Relaxed structures: MoNi5

Hydrostatic pressure was applied to MoNi5. The atoms and the lattice relaxed at each pressure.

MoNi5 (P-62m), relaxed in OFR2 (VASP):
{"group": "P-62m", "cell": {"a": 4.352, "c": 4.058}, "sites": [["Mo", "1a", 0, 0, 0], ["Ni", "2c", "1/3", "2/3", 0], ["Ni", "3g", 0, 0.6565, 0.5]]}

MoNi5 (P-62m), at 5 GPa, relaxed in r2SCAN (VASP):
{"group": "P-62m", "cell": {"a": 4.338, "c": 4.042}, "sites": [["Mo", "1a", 0, 0, 0], ["Ni", "2c", "1/3", "2/3", 0], ["Ni", "3g", 0, 0.6557, 0.5]]}

MoNi5 (P-62m), at 5 GPa, relaxed in PBEsol (VASP):
{"group": "P-62m", "cell": {"a": 4.323, "c": 4.027}, "sites": [["Mo", "1a", 0, 0, 0], ["Ni", "2c", "1/3", "2/3", 0], ["Ni", "3g", 0, 0.6564, 0.5]]}

MoNi5 (P-62m), at 5 GPa, relaxed in OFR2 (VASP):
{"group": "P-62m", "cell": {"a": 4.325, "c": 4.032}, "sites": [["Mo", "1a", 0, 0, 0], ["Ni", "2c", "1/3", "2/3", 0], ["Ni", "3g", 0, 0.6561, 0.5]]}

MoNi5 (P-62m), at 10 GPa, relaxed in r2SCAN (VASP):
{"group": "P-62m", "cell": {"a": 4.312, "c": 4.018}, "sites": [["Mo", "1a", 0, 0, 0], ["Ni", "2c", "1/3", "2/3", 0], ["Ni", "3g", 0, 0.6553, 0.5]]}

MoNi5 (P-62m), at 10 GPa, relaxed in PBEsol (VASP):
{"group": "P-62m", "cell": {"a": 4.298, "c": 4.003}, "sites": [["Mo", "1a", 0, 0, 0], ["Ni", "2c", "1/3", "2/3", 0], ["Ni", "3g", 0, 0.6561, 0.5]]}

MoNi5 (P-62m), at 10 GPa, relaxed in OFR2 (VASP):
{"group": "P-62m", "cell": {"a": 4.3, "c": 4.007}, "sites": [["Mo", "1a", 0, 0, 0], ["Ni", "2c", "1/3", "2/3", 0], ["Ni", "3g", 0, 0.6557, 0.5]]}

MoNi5 (P-62m), at 15 GPa, relaxed in r2SCAN (VASP):
{"group": "P-62m", "cell": {"a": 4.288, "c": 3.995}, "sites": [["Mo", "1a", 0, 0, 0], ["Ni", "2c", "1/3", "2/3", 0], ["Ni", "3g", 0, 0.655, 0.5]]}

MoNi5 (P-62m), at 15 GPa, relaxed in PBEsol (VASP):
{"group": "P-62m", "cell": {"a": 4.275, "c": 3.981}, "sites": [["Mo", "1a", 0, 0, 0], ["Ni", "2c", "1/3", "2/3", 0], ["Ni", "3g", 0, 0.6558, 0.5]]}

MoNi5 (P-62m), at 15 GPa, relaxed in OFR2 (VASP):
{"group": "P-62m", "cell": {"a": 4.277, "c": 3.985}, "sites": [["Mo", "1a", 0, 0, 0], ["Ni", "2c", "1/3", "2/3", 0], ["Ni", "3g", 0, 0.6553, 0.5]]}

MoNi5 (P-62m), at 20 GPa, relaxed in r2SCAN (VASP):
{"group": "P-62m", "cell": {"a": 4.266, "c": 3.974}, "sites": [["Mo", "1a", 0, 0, 0], ["Ni", "2c", "1/3", "2/3", 0], ["Ni", "3g", 0, 0.6547, 0.5]]}

MoNi5 (P-62m), at 20 GPa, relaxed in PBEsol (VASP):
{"group": "P-62m", "cell": {"a": 4.253, "c": 3.961}, "sites": [["Mo", "1a", 0, 0, 0], ["Ni", "2c", "1/3", "2/3", 0], ["Ni", "3g", 0, 0.6555, 0.5]]}

MoNi5 (P-62m), at 20 GPa, relaxed in OFR2 (VASP):
{"group": "P-62m", "cell": {"a": 4.255, "c": 3.964}, "sites": [["Mo", "1a", 0, 0, 0], ["Ni", "2c", "1/3", "2/3", 0], ["Ni", "3g", 0, 0.655, 0.5]]}
